SiPdGe (P4/nmm)

This crystal was modelled from IrPdGe (P4/nmm; itself made from PdNiGe by substitution) by replacing Ir by Si.

How was it computed?
We optimised the atoms and lattice with plane-wave PBE in VASP, keeping the symmetry. For comparison we relaxed it with the machine-learned potential PET-OMAD-S.

Computing times, on virtual CPUs of a shared server
Method | k-points | One run
PBE (VASP) | 11×11×7 | 81 s on 1 CPU
PET-OMAD-S | n/a | under 1 s on 1 CPU
One run is the wall time to compute the 6-atom cell from scratch, at fixed geometry with those k-points, plus any analysis of its bands, orbitals and charges, which differs between methods.

The cell's proportions changed by 55% as it relaxed. A machine-learned potential finds that this structure, once disturbed, distorts and gains at least 161 meV per atom. The plasma energy is the unscreened one, from the bands' slopes on the Fermi surface, which was sampled on a fine grid of its own, and not on the k-mesh. It is not the plasmon's energy, which is shifted by transitions between bands. Among metals that have been measured, Drude fits to optical data mostly come within 10% of such values for simple and noble metals. They are up to about 40% lower for transition metals and their compounds, and lower still for strongly correlated ones. The mean over directions is a root mean square. The product ρλ of resistivity and mean free path follows from the Fermi surface alone, which was sampled on a fine grid of its own, and not on the k-mesh. It assumes one mean free path λ for all electrons, and gives neither ρ nor λ by itself. The smaller it is, the less resistivity a thin film's or wire's surfaces add. As a guide to real films it is rough: among metals that have been measured, fits to resistivity against thickness match it for some, and are larger for most, at times tenfold. The mean over directions is a harmonic one.

Where are the atoms?
The crystal is tetragonal, P4/nmm (No. 129, origin choice 1), with a = 3.422 Å, c = 8.592 Å. Its sites are Ge 2c (1/2, 0, 0.283); Pd 2c (0, 1/2, 0.407); Si 2a (0, 0, 0).

What does the calculation predict?
Property | PBE | PET-OMAD-S
Formation energy (eV/atom) | 0.047 | −0.012
Volume per atom (Å³) | 16.76 | 15.90
Drude plasma energy (mean over directions), in eV | 7.52 | n/a
Resistivity times mean free path, ρλ (mean over directions), in 10⁻¹⁶ Ω m² | 8.15 | n/a

It has no band gap in PBE.

What is known of its stability?
At 0 K, PBE finds it unstable, with imaginary vibration at the zone centre (down to 151i cm⁻¹). In PBE it is unstable against its elements.